PdCo2RhO6 (R3)

PdCo2RhO6 was built from PdCo2RhO6 (R3) by rearranging the Co and Rh atoms into a pattern of space group R3.

Method
We optimised the atoms and lattice with plane-wave PBEsol in VASP, keeping the symmetry. We then ran r2SCAN (VASP) on the result. For comparison we relaxed it with the machine-learned potential CHGNet 0.3.0.

Computing times, on virtual CPUs of a shared Intel Xeon server
Method | k-points | One run
PBEsol (VASP) | 7×7×7 | 6.9 min on 16 CPUs
r2SCAN (VASP) | 7×7×7 | 33 min on 16 CPUs
CHGNet 0.3.0 | n/a | under 1 s on 1 CPU
One run is the wall time to compute the 20-atom cell from scratch, at fixed geometry with those k-points, plus any analysis of its bands, orbitals and charges, which differs between methods.

PBEsol often misses the gap of magnetic compounds like this one. The spins were started parallel, and another order may lie lower.

Structure
data_PdCo2RhO6
_symmetry_space_group_name_H-M 'R3'
_symmetry_Int_Tables_number 146
_cell_length_a 4.952
_cell_length_b 4.952
_cell_length_c 26.99
_cell_angle_alpha 90
_cell_angle_beta 90
_cell_angle_gamma 120
loop_
_atom_site_label
_atom_site_fract_x
_atom_site_fract_y
_atom_site_fract_z
O1 0.3627 0.0218 0.2922
O2 0.0132 0.3486 0.1195
O3 0.2881 0.2925 0.2012
O4 0.3638 0.3109 0.0359
Co1 0 0 0.0041
Rh1 0 0 0.5008
Rh2 0 0 0.2548
Co2 0 0 0.7524
Co3 0 0 0.1526
Co4 0 0 0.6572
Pd1 0 0 0.4012
Pd2 0 0 0.905

Stability
At 0 K, CHGNet 0.3.0 finds no imaginary vibration in a supercell of 80 atoms. In PBEsol another ordering, of space group R3, lies 4 meV/atom lower.

Properties
Property | Method and value
Formation energy (eV/atom) | PBEsol gives −0.850
Spin moment per atom (μB) | PBEsol gives 0.09, r2SCAN gives 0.20
Volume per atom (Å³) | PBEsol gives 9.55, CHGNet 0.3.0 gives 10.68
Bulk modulus (GPa) | CHGNet 0.3.0 gives 139

It has no band gap in PBEsol. PBEsol+DMFT in the program w2dynamics has no result, as its Monte Carlo chains stayed in different states.